Crystal record: Y2ZrAg3 (P-3m1)

Y2ZrAg3 was derived from Y2ZrRh3 (P-3m1) by replacing Rh by Ag.

Structure relaxed by r2SCAN in a DFT program. Relaxed separately: the hybrid HSE06.

Computing times, on virtual CPUs of a shared AMD EPYC server
Method | k-points | One run
r2SCAN | 9×9×6 | 67 s on 1 CPU
HSE06 | 7×7×5 | 58 s on 4 CPUs
One run is the wall time to compute the 6-atom cell from scratch, at fixed geometry with those k-points, plus any analysis of its bands, orbitals and charges, which differs between methods.

The plasma energy is the unscreened one, from the bands' slopes on the Fermi surface, which was sampled on a fine grid of its own, and not on the k-mesh. It is not the plasmon's energy, which is shifted by transitions between bands. Among metals that have been measured, Drude fits to optical data mostly come within 10% of such values for simple and noble metals. They are up to about 40% lower for transition metals and their compounds, and lower still for strongly correlated ones. The mean over directions is a root mean square. The product ρλ of resistivity and mean free path follows from the Fermi surface alone, which was sampled on a fine grid of its own, and not on the k-mesh. It assumes one mean free path λ for all electrons, and gives neither ρ nor λ by itself. The smaller it is, the less resistivity a thin film's or wire's surfaces add. As a guide to real films it is rough: among metals that have been measured, fits to resistivity against thickness match it for some, and are larger for most, at times tenfold. The mean over directions is a harmonic one. HSE06 tends to make a metal's bands too wide and its moments too large, so a GGA is often nearer to measurement.

The crystal is trigonal, P-3m1 (No. 164), with a = 5.032 Å, c = 6.169 Å. Its sites are Y 2d (1/3, 2/3, 0.328); Zr 1a (0, 0, 0); Ag 1b (0, 0, 1/2), 2d (2/3, 1/3, 0.158).

At 0 K, PBEsol in a DFT program finds an imaginary vibration in a supercell of 108 atoms, which may only come from too few k-points.

Property | r2SCAN | HSE06
Formation energy (eV/atom) | −0.162 | −0.151
Volume per atom (Å³) | 22.54 | 22.86
Drude plasma energy (mean over directions), in eV | 3.60 | n/a
Resistivity times mean free path, ρλ (mean over directions), in 10⁻¹⁶ Ω m² | 12.9 | n/a

It has no band gap in r2SCAN, and the states at the Fermi level are mainly Zr d and Y d. It has none in HSE06 either.